Tetragonal Hf2FePdSb2 from first principles

This crystal was built from Hf2FePtSb2 (I-42d) by replacing Pt by Pd.

How was it computed?
The DFT code relaxed the cell in HSE06, with the DFT code's soft PAW datasets, plane waves to 420 eV, Gaussian smearing of 0.02 eV, and energies, forces and stresses corrected to twice the k-points along each axis by r2SCAN's change. A copy was also relaxed with r2SCAN and the machine-learned potential PET-OMat-S.

Computing times, on virtual CPUs of a shared AMD EPYC server
Method | k-points | One run
HSE06 | 3×3×3 | 93 s on 2 CPUs
r2SCAN | 6×6×6 | 2.7 min on 1 CPU
r2SCAN+rVV10 | 6×6×6 | 58 s on 2 CPUs
DD-r2SCANH+SOC | 3×3×3 | 3.2 min on 8 CPUs
PET-OMat-S | n/a | under 1 s on 1 CPU
One run is the wall time to compute the 12-atom cell from scratch, at fixed geometry with those k-points, plus any analysis of its bands, orbitals and charges, which differs between methods. One run of DD-r2SCANH+SOC leaves out the run for its permittivity. Semilocal runs correct the energies, forces and stresses of HSE06 for a coarse k-mesh, and a single run's time leaves them out.

The properties listed below are for a state with no moment on Fe. Spin-orbit coupling is left out of the properties listed below, though the crystal holds Sb. The HSE06 k-mesh is coarse, which can put its gap about 0.05 eV off.

Where are the atoms?
The crystal is tetragonal (I-42d). Its primitive cell in extended XYZ format, in Å:
12
Lattice="3.0938 -3.0938 6.12 -3.0938 3.0938 6.12 -3.0938 -3.0938 -6.12" pbc="T T T"
Fe 0 -3.094 3.06
Fe 0 0 0
Sb -4.641 -1.464 -1.53
Sb -1.464 -1.547 1.53
Sb 1.547 -1.63 4.59
Sb -1.63 -1.547 7.65
Hf -1.547 -1.64 4.59
Hf -1.64 1.547 7.65
Hf -1.547 -1.454 -1.53
Hf -1.454 -4.641 1.53
Pd -3.094 0 3.06
Pd 0 0 6.12

What does the calculation predict?
Band gap (eV): HSE06 gives 1.19, r2SCAN gives 0.96
Formation energy (eV/atom): HSE06 gives −0.577, r2SCAN gives −0.628, PET-OMat-S gives −0.627
Volume per atom (Å³): HSE06 gives 19.53, r2SCAN gives 19.72, PET-OMat-S gives 19.97
Bulk modulus (GPa): HSE06 gives 149, r2SCAN gives 144, PET-OMat-S gives 135

In HSE06 the gap is indirect.

What is known of its stability?
At 0 K, PBEsol in a DFT program finds no imaginary vibration at the zone centre.